Relaxed structures: InGa7Te3Se5

In InGa7Te3Se5, one Ga atom in 21 (site 3 of 7) was replaced by Al, Cd or Sn. All runs used one cell of 48 atoms, in which the atoms and the lattice relaxed.

Al substituting for Ga (site 3 of 7) in InGa7Te3Se5 (P3m1), 1 in 21, relaxed in r2SCAN+D3(BJ):
{"group": "P31m", "cell": {"a": 6.772, "c": 33.114}, "sites": [["Al", "1a", 0, 0, 0.406], ["Ga", "1a", 0, 0, 0.3312], ["Ga", "1a", 0, 0, 0.842], ["Ga", "1a", 0, 0, 0.915], ["Ga", "2b", "1/3", "2/3", 0.3293], ["Ga", "2b", "1/3", "2/3", 0.4027], ["Ga", "2b", "1/3", "2/3", 0.842], ["Ga", "2b", "1/3", "2/3", 0.915], ["Ga", "3c", 0, 0.3332, 0.6655], ["Ga", "3c", 0, 0.3333, 0.1654], ["Ga", "3c", 0, 0.3333, 0.0919], ["In", "3c", 0, 0.3332, 0.5866], ["Se", "1a", 0, 0, 0.059], ["Se", "1a", 0, 0, 0.1981], ["Se", "1a", 0, 0, 0.5464], ["Se", "1a", 0, 0, 0.6985], ["Se", "2b", "1/3", "2/3", 0.059], ["Se", "2b", "1/3", "2/3", 0.198], ["Se", "2b", "1/3", "2/3", 0.5465], ["Se", "2b", "1/3", "2/3", 0.6985], ["Se", "3c", 0, 0.3329, 0.297], ["Te", "3c", 0, 0.3333, 0.955], ["Te", "3c", 0, 0.3333, 0.8019], ["Te", "3c", 0, 0.3371, 0.4439]]}

Al substituting for Ga (site 3 of 7) in InGa7Te3Se5 (P3m1), 1 in 21, relaxed in rVV10:
{"group": "P31m", "cell": {"a": 6.939, "c": 32.931}, "sites": [["Al", "1a", 0, 0, 0.5928], ["Ga", "1a", 0, 0, 0.0839], ["Ga", "1a", 0, 0, 0.1589], ["Ga", "1a", 0, 0, 0.6692], ["Ga", "2b", "1/3", "2/3", 0.0839], ["Ga", "2b", "1/3", "2/3", 0.1589], ["Ga", "2b", "1/3", "2/3", 0.5966], ["Ga", "2b", "1/3", "2/3", 0.672], ["Ga", "3c", 0, 0.6667, 0.9091], ["Ga", "3c", 0, 0.6667, 0.8335], ["Ga", "3c", 0, 0.6668, 0.3335], ["In", "3c", 0, 0.6667, 0.4145], ["Se", "1a", 0, 0, 0.2997], ["Se", "1a", 0, 0, 0.4554], ["Se", "1a", 0, 0, 0.8], ["Se", "1a", 0, 0, 0.9428], ["Se", "2b", "1/3", "2/3", 0.2997], ["Se", "2b", "1/3", "2/3", 0.4554], ["Se", "2b", "1/3", "2/3", 0.8001], ["Se", "2b", "1/3", "2/3", 0.9427], ["Se", "3c", 0, 0.6679, 0.7048], ["Te", "3c", 0, 0.6642, 0.5546], ["Te", "3c", 0, 0.6666, 0.1998], ["Te", "3c", 0, 0.6667, 0.0431]]}

Al substituting for Ga (site 3 of 7) in InGa7Te3Se5 (P3m1), 1 in 21, relaxed in HSE06+D3(BJ):
{"group": "P31m", "cell": {"a": 6.706, "c": 32.21}, "sites": [["Al", "1a", 0, 0, 0.5927], ["Ga", "1a", 0, 0, 0.0841], ["Ga", "1a", 0, 0, 0.159], ["Ga", "1a", 0, 0, 0.6693], ["Ga", "2b", "1/3", "2/3", 0.0841], ["Ga", "2b", "1/3", "2/3", 0.159], ["Ga", "2b", "1/3", "2/3", 0.5958], ["Ga", "2b", "1/3", "2/3", 0.6712], ["Ga", "3c", 0, 0.6667, 0.9096], ["Ga", "3c", 0, 0.6667, 0.834], ["Ga", "3c", 0, 0.6668, 0.3336], ["In", "3c", 0, 0.6668, 0.4143], ["Se", "1a", 0, 0, 0.2995], ["Se", "1a", 0, 0, 0.4557], ["Se", "1a", 0, 0, 0.8003], ["Se", "1a", 0, 0, 0.9435], ["Se", "2b", "1/3", "2/3", 0.2996], ["Se", "2b", "1/3", "2/3", 0.4555], ["Se", "2b", "1/3", "2/3", 0.8003], ["Se", "2b", "1/3", "2/3", 0.9435], ["Se", "3c", 0, 0.6673, 0.7045], ["Te", "3c", 0, 0.6635, 0.5534], ["Te", "3c", 0, 0.6666, 0.2004], ["Te", "3c", 0, 0.6667, 0.0428]]}

Cd substituting for Ga (site 3 of 7) in InGa7Te3Se5 (P3m1), 1 in 21, relaxed in r2SCAN+D3(BJ):
{"group": "P31m", "cell": {"a": 6.796, "c": 32.875}, "sites": [["Cd", "1a", 0, 0, 0.5967], ["Ga", "1a", 0, 0, 0.0844], ["Ga", "1a", 0, 0, 0.158], ["Ga", "1a", 0, 0, 0.6735], ["Ga", "2b", "1/3", "2/3", 0.0844], ["Ga", "2b", "1/3", "2/3", 0.1579], ["Ga", "2b", "1/3", "2/3", 0.5959], ["Ga", "2b", "1/3", "2/3", 0.6704], ["Ga", "3c", 0, 0.6664, 0.8336], ["Ga", "3c", 0, 0.6665, 0.9078], ["Ga", "3c", 0, 0.667, 0.3349], ["In", "3c", 0, 0.6673, 0.4144], ["Se", "1a", 0, 0, 0.3016], ["Se", "1a", 0, 0, 0.4546], ["Se", "1a", 0, 0, 0.8012], ["Se", "1a", 0, 0, 0.9406], ["Se", "2b", "1/3", "2/3", 0.3018], ["Se", "2b", "1/3", "2/3", 0.4542], ["Se", "2b", "1/3", "2/3", 0.8011], ["Se", "2b", "1/3", "2/3", 0.9407], ["Se", "3c", 0, 0.6594, 0.7046], ["Te", "3c", 0, 0.6488, 0.5545], ["Te", "3c", 0, 0.6666, 0.1981], ["Te", "3c", 0, 0.6667, 0.0443]]}

Cd substituting for Ga (site 3 of 7) in InGa7Te3Se5 (P3m1), 1 in 21, relaxed in rVV10:
{"group": "P31m", "cell": {"a": 6.965, "c": 32.784}, "sites": [["Cd", "1a", 0, 0, 0.5946], ["Ga", "1a", 0, 0, 0.0837], ["Ga", "1a", 0, 0, 0.159], ["Ga", "1a", 0, 0, 0.6734], ["Ga", "2b", "1/3", "2/3", 0.0837], ["Ga", "2b", "1/3", "2/3", 0.159], ["Ga", "2b", "1/3", "2/3", 0.5952], ["Ga", "2b", "1/3", "2/3", 0.6716], ["Ga", "3c", 0, 0.6664, 0.909], ["Ga", "3c", 0, 0.6664, 0.8329], ["Ga", "3c", 0, 0.6669, 0.3336], ["In", "3c", 0, 0.6674, 0.415], ["Se", "1a", 0, 0, 0.2996], ["Se", "1a", 0, 0, 0.456], ["Se", "1a", 0, 0, 0.7999], ["Se", "1a", 0, 0, 0.9425], ["Se", "2b", "1/3", "2/3", 0.2997], ["Se", "2b", "1/3", "2/3", 0.4555], ["Se", "2b", "1/3", "2/3", 0.7997], ["Se", "2b", "1/3", "2/3", 0.9426], ["Se", "3c", 0, 0.6594, 0.7062], ["Te", "3c", 0, 0.6474, 0.5529], ["Te", "3c", 0, 0.6666, 0.1999], ["Te", "3c", 0, 0.6667, 0.0428]]}

Sn substituting for Ga (site 3 of 7) in InGa7Te3Se5 (P3m1), 1 in 21, spin-polarized, relaxed in r2SCAN+D3(BJ):
{"group": "P31m", "cell": {"a": 6.801, "c": 33.079}, "sites": [["Ga", "1a", 0, 0, 0.3191], ["Ga", "1a", 0, 0, 0.8423], ["Ga", "1a", 0, 0, 0.9153], ["Ga", "2b", "1/3", "2/3", 0.3297], ["Ga", "2b", "1/3", "2/3", 0.4038], ["Ga", "2b", "1/3", "2/3", 0.8423], ["Ga", "2b", "1/3", "2/3", 0.9154], ["Ga", "3c", 0, 0.3329, 0.0916], ["Ga", "3c", 0, 0.3331, 0.6663], ["Ga", "3c", 0, 0.3335, 0.1654], ["In", "3c", 0, 0.3326, 0.5872], ["Se", "1a", 0, 0, 0.059], ["Se", "1a", 0, 0, 0.198], ["Se", "1a", 0, 0, 0.5468], ["Se", "1a", 0, 0, 0.6989], ["Se", "2b", "1/3", "2/3", 0.0592], ["Se", "2b", "1/3", "2/3", 0.1978], ["Se", "2b", "1/3", "2/3", 0.5472], ["Se", "2b", "1/3", "2/3", 0.6988], ["Se", "3c", 0, 0.3531, 0.295], ["Sn", "1a", 0, 0, 0.4015], ["Te", "3c", 0, 0.3333, 0.9552], ["Te", "3c", 0, 0.3334, 0.8024], ["Te", "3c", 0, 0.3493, 0.4471]]}

Sn substituting for Ga (site 3 of 7) in InGa7Te3Se5 (P3m1), 1 in 21, spin-polarized, relaxed in rVV10:
{"group": "P31m", "cell": {"a": 6.962, "c": 32.973}, "sites": [["Ga", "1a", 0, 0, 0.3176], ["Ga", "1a", 0, 0, 0.8415], ["Ga", "1a", 0, 0, 0.9164], ["Ga", "2b", "1/3", "2/3", 0.3288], ["Ga", "2b", "1/3", "2/3", 0.4047], ["Ga", "2b", "1/3", "2/3", 0.8415], ["Ga", "2b", "1/3", "2/3", 0.9164], ["Ga", "3c", 0, 0.3329, 0.0904], ["Ga", "3c", 0, 0.3331, 0.6675], ["Ga", "3c", 0, 0.3336, 0.166], ["In", "3c", 0, 0.3324, 0.5865], ["Se", "1a", 0, 0, 0.0569], ["Se", "1a", 0, 0, 0.1995], ["Se", "1a", 0, 0, 0.5452], ["Se", "1a", 0, 0, 0.7012], ["Se", "2b", "1/3", "2/3", 0.0571], ["Se", "2b", "1/3", "2/3", 0.1994], ["Se", "2b", "1/3", "2/3", 0.5457], ["Se", "2b", "1/3", "2/3", 0.701], ["Se", "3c", 0, 0.355, 0.2929], ["Sn", "1a", 0, 0, 0.4025], ["Te", "3c", 0, 0.3334, 0.8007], ["Te", "3c", 0, 0.3334, 0.9571], ["Te", "3c", 0, 0.3493, 0.4489]]}
